Relaxed structures: NaLiCu2Se2

In NaLiCu2Se2, every Cu atom was replaced by Ag or Au. Each began in the structure of NaLiCu2Se2, and the atoms and the lattice relaxed within its symmetry.

NaLiCu2Se2 (P4mm), relaxed in PBEsol (VASP):
{"group": "P4mm", "cell": {"a": 3.914, "c": 6.778}, "sites": [["Cu", "2c", 0, 0.5, 0.4912], ["Li", "1b", 0.5, 0.5, 0.1959], ["Na", "1a", 0, 0, 0.842], ["Se", "1a", 0, 0, 0.2595], ["Se", "1b", 0.5, 0.5, 0.7201]]}
